Hf5CN4 (Immm)

The starting structure is that of HfN (Fm-3m), with 1/5 of the N replaced by C in one ordered arrangement.

How was it computed?
Structure relaxed by PBEsol in the program VASP. Relaxed separately: the machine-learned potential MACE-MPA-0.

Computing times, on virtual CPUs of a shared server
Method | k-points | One run
PBEsol (VASP) | 10×10×10 | 2.6 min on 4 CPUs
MS2 (VASP) | 10×10×10 | 2.4 min on 16 CPUs
MACE-MPA-0 | n/a | under 1 s on 1 CPU
One run is the wall time to compute the 10-atom cell from scratch, at fixed geometry with those k-points, plus any analysis of its bands, orbitals and charges, which differs between methods.

The formation energy's elemental references include diamond-cubic C. The density of states is a broadened average over interpolated bands, and can be 20% or more from the value at the Fermi level itself.

What does the calculation predict?
Method | Formation energy (eV/atom) | Bulk modulus (GPa) | Density of states within 0.4 eV of E_F (states/eV per atom)
PBEsol | −1.822 | n/a | 0.27
MACE-MPA-0 | −1.698 | 286 | n/a

What is known of its stability?
At 0 K, MACE-MPA-0 finds no imaginary vibration in a supercell of 80 atoms.

Where are the atoms?
Orthorhombic, Immm (No. 71), with a = 3.194 Å, b = 4.511 Å, c = 15.963 Å
C 2d (0, 1/2, 0)
N 4j (0, 1/2, 0.2012), 4j (1/2, 0, 0.1009)
Hf 4i (0, 0, 0.1998), 4i (0, 0, 0.4007), 2a (0, 0, 0)